Relaxed structures: KLi4NbO5

Biaxial strain was applied to KLi4NbO5 in the (001) plane. Positive strain is tensile. Indices refer to the conventional cell of the ordered crystal (P-1). The atoms and the rest of the lattice relaxed, so that the only stress is the imposed one.

KLi4NbO5 (P-1), -1.5% biaxial strain in the (001) plane, relaxed in PBEsol (VASP):
{"group": "P-1", "cell": {"a": 5.675, "b": 5.801, "c": 8.258, "alpha": 88.38, "beta": 79.31, "gamma": 60.96}, "sites": [["K", "2i", 0.3811, 0.7695, 0.4218], ["Li", "2i", 0.0924, 0.6035, 0.8958], ["Li", "2i", 0.1134, 0.3384, 0.3871], ["Li", "2i", 0.3416, 0.9997, 0.1216], ["Li", "2i", 0.4021, 0.3935, 0.0869], ["Nb", "2i", 0.1438, 0.061, 0.8032], ["O", "2i", 0.0226, 0.8357, 0.7214], ["O", "2i", 0.0768, 0.2875, 0.6316], ["O", "2i", 0.2207, 0.7668, 0.0316], ["O", "2i", 0.2607, 0.2446, 0.9475], ["O", "2i", 0.4764, 0.1869, 0.2746]]}

KLi4NbO5 (P-1), +1.5% biaxial strain in the (001) plane, relaxed in PBEsol (VASP):
{"group": "P-1", "cell": {"a": 5.848, "b": 5.979, "c": 8.112, "alpha": 87.8, "beta": 78.71, "gamma": 60.95}, "sites": [["K", "2i", 0.3818, 0.7701, 0.4214], ["Li", "2i", 0.0926, 0.6034, 0.8925], ["Li", "2i", 0.1162, 0.3298, 0.3887], ["Li", "2i", 0.3412, 0.9981, 0.1217], ["Li", "2i", 0.4019, 0.3892, 0.0888], ["Nb", "2i", 0.1422, 0.0629, 0.8049], ["O", "2i", 0.0229, 0.8469, 0.7179], ["O", "2i", 0.0655, 0.2996, 0.6387], ["O", "2i", 0.2194, 0.7687, 0.0277], ["O", "2i", 0.2568, 0.245, 0.9502], ["O", "2i", 0.484, 0.1701, 0.2781]]}

KLi4NbO5 (P-1), +3% biaxial strain in the (001) plane, relaxed in PBEsol (VASP):
{"group": "P-1", "cell": {"a": 5.935, "b": 6.068, "c": 8.061, "alpha": 87.48, "beta": 78.41, "gamma": 60.95}, "sites": [["K", "2i", 0.3821, 0.7717, 0.4218], ["Li", "2i", 0.0927, 0.6045, 0.8921], ["Li", "2i", 0.1172, 0.3267, 0.3891], ["Li", "2i", 0.3395, 0.9984, 0.1218], ["Li", "2i", 0.4039, 0.3843, 0.0884], ["Nb", "2i", 0.1412, 0.0644, 0.8051], ["O", "2i", 0.0238, 0.8516, 0.7168], ["O", "2i", 0.0625, 0.3031, 0.6406], ["O", "2i", 0.218, 0.7701, 0.0269], ["O", "2i", 0.2545, 0.2452, 0.9512], ["O", "2i", 0.4877, 0.1627, 0.2787]]}

KLi4NbO5 (P-1), +3% biaxial strain in the (001) plane, other dimensions held, relaxed in PBEsol (VASP):
{"group": "P-1", "cell": {"a": 5.935, "b": 6.068, "c": 8.19, "alpha": 87.98, "beta": 78.66, "gamma": 60.95}, "sites": [["K", "2i", 0.3787, 0.7765, 0.4235], ["Li", "2i", 0.0932, 0.6055, 0.895], ["Li", "2i", 0.117, 0.33, 0.3854], ["Li", "2i", 0.3384, 0.999, 0.1207], ["Li", "2i", 0.4069, 0.3832, 0.0865], ["Nb", "2i", 0.1406, 0.0657, 0.8043], ["O", "2i", 0.0248, 0.8482, 0.72], ["O", "2i", 0.0685, 0.2957, 0.638], ["O", "2i", 0.2171, 0.7678, 0.0307], ["O", "2i", 0.254, 0.2442, 0.9504], ["O", "2i", 0.4877, 0.1662, 0.2751]]}
